Relaxed structures: MgCdZn2S4

In MgCdZn2S4, one Zn atom in 8 (site 2 of 2) was replaced by Al, Ga or In. All runs used one cell of 32 atoms, in which the atoms and the lattice relaxed.

MgCdZn2S4 (R3m), relaxed in PBE (GPAW):
{"group": "R3m", "cell": {"a": 3.969, "c": 39.171}, "sites": [["Cd", "3a", 0, 0, 0.4156], ["Mg", "3a", 0, 0, 0.5835], ["S", "3a", 0, 0, 0.1083], ["S", "3a", 0, 0, 0.3505], ["S", "3a", 0, 0, 0.5205], ["S", "3a", 0, 0, 0.9382], ["Zn", "3a", 0, 0, 0.1682], ["Zn", "3a", 0, 0, 0.9984]]}

Al substituting for Zn (site 2 of 2) in MgCdZn2S4 (R3m), 1 in 8, relaxed in PBE (GPAW):
{"group": "R3m", "cell": {"a": 7.975, "c": 39.3}, "sites": [["Al", "3a", 0, 0, 0.8311], ["Cd", "3a", 0, 0, 0.5855], ["Cd", "9b", 0.1676, 0.3353, 0.9181], ["Mg", "3a", 0, 0, 0.4157], ["Mg", "9b", 0.0024, 0.5012, 0.4158], ["S", "3a", 0, 0, 0.0629], ["S", "3a", 0, 0, 0.4788], ["S", "3a", 0, 0, 0.6502], ["S", "3a", 0, 0, 0.8894], ["S", "9b", 0.0004, 0.5002, 0.0617], ["S", "9b", 0.0012, 0.5006, 0.6497], ["S", "9b", 0.0084, 0.5042, 0.4798], ["S", "9b", 0.1673, 0.3345, 0.2252], ["Zn", "3a", 0, 0, 0.0019], ["Zn", "9b", 0.0003, 0.5001, 0.0011], ["Zn", "9b", 0.1701, 0.3402, 0.1658]]}

Ga substituting for Zn (site 2 of 2) in MgCdZn2S4 (R3m), 1 in 8, relaxed in PBE (GPAW):
{"group": "R3m", "cell": {"a": 7.988, "c": 39.236}, "sites": [["Cd", "3a", 0, 0, 0.4152], ["Cd", "9b", 0.0025, 0.5013, 0.4153], ["Ga", "3a", 0, 0, 0.1694], ["Mg", "3a", 0, 0, 0.5833], ["Mg", "9b", 0.0026, 0.5013, 0.5843], ["S", "3a", 0, 0, 0.1072], ["S", "3a", 0, 0, 0.35], ["S", "3a", 0, 0, 0.5202], ["S", "3a", 0, 0, 0.9393], ["S", "9b", 0.0007, 0.5004, 0.108], ["S", "9b", 0.0012, 0.5006, 0.3502], ["S", "9b", 0.0124, 0.5062, 0.5212], ["S", "9b", 0.1668, 0.3335, 0.2712], ["Zn", "3a", 0, 0, 0.9993], ["Zn", "9b", 0.0009, 0.5005, 0.168], ["Zn", "9b", 0.1668, 0.3336, 0.3315]]}

In substituting for Zn (site 2 of 2) in MgCdZn2S4 (R3m), 1 in 8, relaxed in PBE (GPAW):
{"group": "R3m", "cell": {"a": 8.025, "c": 39.393}, "sites": [["Cd", "3a", 0, 0, 0.4148], ["Cd", "9b", 0.0078, 0.5039, 0.4146], ["In", "3a", 0, 0, 0.1689], ["Mg", "3a", 0, 0, 0.5835], ["Mg", "9b", 0.004, 0.502, 0.5853], ["S", "3a", 0, 0, 0.1037], ["S", "3a", 0, 0, 0.3499], ["S", "3a", 0, 0, 0.5202], ["S", "3a", 0, 0, 0.9402], ["S", "9b", 0.0014, 0.5007, 0.1081], ["S", "9b", 0.0022, 0.5011, 0.3499], ["S", "9b", 0.0244, 0.5122, 0.5223], ["S", "9b", 0.1669, 0.3338, 0.2711], ["Zn", "3a", 0, 0, 0.0001], ["Zn", "9b", 0.0022, 0.5011, 0.1678], ["Zn", "9b", 0.1668, 0.3335, 0.3315]]}
